Crystal record: Ta3NbPt12 (Fmm2)

Ta3NbPt12 was built from TaNi3 (Pmmn) by replacing Ni by Au, then replacing Au by Pt, then replacing 25% of the Ta by Nb in an ordered pattern.

Our DFT code relaxed the cell in r2SCAN, with our DFT code's soft PAW datasets, plane waves to 500 eV, Gaussian smearing of 0.1 eV. That geometry also served for the hybrid HSE06 (our DFT code). A copy was also relaxed with the machine-learned potential PET-OMat-S.

Computing times, on virtual CPUs of a shared AMD EPYC server
Method | k-points | One run
r2SCAN (our DFT code) | 6×6×6 | 2.8 min on 2 CPUs
r2SCAN (VASP) | 6×6×6 | not given
r2SCAN+D3(BJ) (our DFT code) | 6×6×6 | 3.6 min on 2 CPUs
HSE06 (our DFT code) | 6×6×6 | 2.9 min on 16 CPUs
PET-OMat-S | n/a | under 1 s on 1 CPU
One run is the wall time to compute the 16-atom cell from scratch, at fixed geometry with those k-points, plus any analysis of its bands, orbitals and charges, which differs between methods.

HSE06 tends to make a metal's bands too wide and its moments too large, so a GGA is often nearer to measurement. The density of states is a broadened average over interpolated bands, and can be 20% or more from the value at the Fermi level itself.

The crystal is orthorhombic (Fmm2). Its primitive cell in extended XYZ format, in Å:
16
Lattice="-4.5848 0 -4.8906 4.5848 0 -4.8906 4.5848 -5.5682 0" pbc="T T T"
Pt -2.292 -0.002 -4.115
Pt 6.877 -5.566 -4.115
Pt 4.592 -2.784 -5.668
Pt -0.007 -2.784 -5.668
Pt 2.292 -4.18 -1.632
Pt 2.292 -4.175 -6.524
Pt 4.581 -4.176 -8.148
Pt 4.589 -4.176 -3.258
Pt 2.292 -1.389 -1.632
Pt 2.292 -1.393 -6.524
Pt -0.004 -1.392 -3.258
Pt 0.004 -1.392 -8.148
Nb 2.292 -2.784 -4.11
Ta 2.292 -2.784 -8.997
Ta 0 0 -5.672
Ta 0 0 -0.782

Property | Method and value
Formation energy (eV/atom) | r2SCAN gives −0.754, PET-OMat-S gives −0.717
Volume per atom (Å³) | r2SCAN gives 15.61, PET-OMat-S gives 15.89
Bulk modulus (GPa) | PET-OMat-S gives 253
Density of states within 0.4 eV of E_F (states/eV per atom) | r2SCAN gives 0.51, HSE06 gives 0.40

It has no band gap in r2SCAN. It has none in HSE06 either.

At 0 K, PET-OMat-S finds no imaginary vibration in a supercell of 64 atoms.